Relaxed structures: Ge13Si

The amount of P in Ge13Si was varied, by putting it in place of one Ge atom (site 1 of 5) in cells of 28 and 14 atoms. In each cell the atoms and the lattice relaxed.

Ge13Si (R3), relaxed in BEEF-vdW (VASP):
{"group": "R3", "cell": {"a": 10.791, "c": 9.984}, "sites": [["Ge", "3a", 0, 0, 0.7553], ["Ge", "9b", 0.0483, 0.81, 0.6683], ["Ge", "9b", 0.0485, 0.8105, 0.4174], ["Ge", "9b", 0.1436, 0.4283, 0.9986], ["Ge", "9b", 0.1462, 0.4335, 0.7473], ["Si", "3a", 0, 0, 0]]}

P substituting for Ge (site 1 of 5) in Ge13Si (R3), 3.85% P, relaxed in r2SCAN (our DFT code):
{"group": "R3", "cell": {"a": 10.598, "c": 19.557}, "sites": [["Ge", "3a", 0, 0, 0.8777], ["Ge", "9b", 0.0456, 0.8107, 0.0405], ["Ge", "9b", 0.0467, 0.8129, 0.5393], ["Ge", "9b", 0.0475, 0.809, 0.1659], ["Ge", "9b", 0.0503, 0.8126, 0.6654], ["Ge", "9b", 0.1424, 0.4289, 0.5019], ["Ge", "9b", 0.1443, 0.4309, 0.0015], ["Ge", "9b", 0.145, 0.4315, 0.8753], ["Ge", "9b", 0.1457, 0.4285, 0.3764], ["P", "3a", 0, 0, 0.3772], ["Si", "3a", 0, 0, 0.0001], ["Si", "3a", 0, 0, 0.4967]]}

P substituting for Ge (site 1 of 5) in Ge13Si (R3), 3.85% P, relaxed in PBEsol (our DFT code):
{"group": "R3", "cell": {"a": 10.592, "c": 19.548}, "sites": [["Ge", "3a", 0, 0, 0.8779], ["Ge", "9b", 0.0456, 0.8106, 0.0403], ["Ge", "9b", 0.0465, 0.813, 0.5391], ["Ge", "9b", 0.0474, 0.8089, 0.1657], ["Ge", "9b", 0.0508, 0.8131, 0.6653], ["Ge", "9b", 0.1423, 0.4289, 0.5022], ["Ge", "9b", 0.1446, 0.4316, 0.0016], ["Ge", "9b", 0.1451, 0.4318, 0.8753], ["Ge", "9b", 0.146, 0.4283, 0.3766], ["P", "3a", 0, 0, 0.3771], ["Si", "3a", 0, 0, 0.0002], ["Si", "3a", 0, 0, 0.4964]]}

P substituting for Ge (site 1 of 5) in Ge13Si (R3), 3.85% P, relaxed in BEEF-vdW (VASP):
{"group": "R3", "cell": {"a": 10.803, "c": 19.969}, "sites": [["Ge", "3a", 0, 0, 0.8783], ["Ge", "9b", 0.0452, 0.8115, 0.0402], ["Ge", "9b", 0.0462, 0.8136, 0.5388], ["Ge", "9b", 0.0479, 0.8094, 0.1655], ["Ge", "9b", 0.0508, 0.8128, 0.6651], ["Ge", "9b", 0.1424, 0.4287, 0.5021], ["Ge", "9b", 0.1445, 0.4314, 0.0019], ["Ge", "9b", 0.1455, 0.4317, 0.8756], ["Ge", "9b", 0.1466, 0.4289, 0.3767], ["P", "3a", 0, 0, 0.3781], ["Si", "3a", 0, 0, 0.4958], ["Si", "3a", 0, 0, 0]]}

P substituting for Ge (site 1 of 5) in Ge13Si (R3), 7.69% P, relaxed in r2SCAN (our DFT code):
{"group": "R3", "cell": {"a": 10.57, "c": 9.832}, "sites": [["Ge", "9b", 0.0453, 0.8105, 0.6714], ["Ge", "9b", 0.0499, 0.8144, 0.4201], ["Ge", "9b", 0.1449, 0.4322, 0.7454], ["Ge", "9b", 0.1455, 0.4284, 0.9962], ["P", "3a", 0, 0, 0.7574], ["Si", "3a", 0, 0, 0.9934]]}

P substituting for Ge (site 1 of 5) in Ge13Si (R3), 7.69% P, relaxed in PBEsol (our DFT code):
{"group": "R3", "cell": {"a": 10.559, "c": 9.825}, "sites": [["Ge", "9b", 0.0448, 0.8106, 0.6721], ["Ge", "9b", 0.0502, 0.8149, 0.4207], ["Ge", "9b", 0.1449, 0.4322, 0.7449], ["Ge", "9b", 0.1458, 0.4284, 0.9957], ["P", "3a", 0, 0, 0.7573], ["Si", "3a", 0, 0, 0.9929]]}

P substituting for Ge (site 1 of 5) in Ge13Si (R3), 7.69% P, relaxed in BEEF-vdW (VASP):
{"group": "R3", "cell": {"a": 10.822, "c": 9.955}, "sites": [["Ge", "9b", 0.0453, 0.8106, 0.6735], ["Ge", "9b", 0.0496, 0.8146, 0.4203], ["Ge", "9b", 0.1453, 0.4336, 0.7435], ["Ge", "9b", 0.1457, 0.429, 0.996], ["P", "3a", 0, 0, 0.758], ["Si", "3a", 0, 0, 0.9921]]}
